Relaxed structures: Mg4AlSb

Films of Mg4AlSb with (11-20) faces were cut to different thicknesses. Each has the bulk's composition, and bare surfaces. Indices refer to the conventional cell of the ordered crystal (R-3m). The in-plane lattice was held at the bulk's, and all atoms relaxed.

The (11-20) surface of Mg4AlSb (R-3m), 4.7 Å film, relaxed in PBEsol (VASP):
12
Lattice="8.3357 0.0003 0 -2.6364 7.6793 0 0 0 15.344" pbc="T T F"
Al 4.168 0 6.395
Sb -1.318 3.84 6.42
Mg 4.07 2.791 6.579
Mg 1.63 4.889 6.579
Mg 6.633 1.016 6.863
Mg -0.934 6.663 6.863
Mg 0.384 2.824 8.481
Mg 5.315 4.856 8.481
Mg 2.948 1.049 8.765
Mg 2.751 6.63 8.765
Sb 0 0 8.924
Al 2.85 3.84 8.949

The (11-20) surface of Mg4AlSb (R-3m), 7.0 Å film, relaxed in PBEsol (VASP):
18
Lattice="8.3357 0.0003 0 -2.6364 7.6793 0 0 0 17.688" pbc="T T F"
Al 4.168 0 6.313
Mg 4.065 2.872 6.405
Sb -1.318 3.84 6.402
Mg 1.634 4.808 6.405
Mg 6.558 1.104 6.888
Mg -0.859 6.576 6.888
Sb 0 0 8.844
Mg 3.042 1.053 8.844
Mg 0.166 3.105 8.844
Al 2.85 3.84 8.844
Mg 5.534 4.574 8.844
Mg 2.657 6.626 8.844
Mg 6.558 1.104 10.8
Mg -0.859 6.576 10.8
Mg 4.065 2.872 11.283
Sb -1.318 3.84 11.286
Mg 1.634 4.808 11.283
Al 4.168 0 11.375

The (11-20) surface of Mg4AlSb (R-3m), 9.4 Å film, relaxed in PBEsol (VASP):
24
Lattice="8.3357 0.0003 0 -2.6364 7.6793 0 0 0 20.032" pbc="T T F"
Al 4.168 0 6.344
Sb -1.318 3.84 6.449
Mg 4.095 2.794 6.483
Mg 1.605 4.885 6.483
Mg 6.581 1.062 6.876
Mg -0.882 6.618 6.876
Mg 2.998 1.029 8.835
Mg 0.227 3.003 8.777
Al 2.85 3.84 8.767
Mg 5.473 4.677 8.777
Mg 2.701 6.65 8.835
Sb 0 0 8.875
Mg 4.02 2.811 11.197
Sb -1.318 3.84 11.157
Mg 1.68 4.869 11.197
Al 4.168 0 11.265
Mg 6.791 0.837 11.255
Mg -1.092 6.843 11.255
Mg 0.436 2.778 13.156
Mg 5.263 4.901 13.156
Mg 2.923 1.046 13.549
Mg 2.776 6.634 13.549
Sb 0 0 13.583
Al 2.85 3.84 13.688
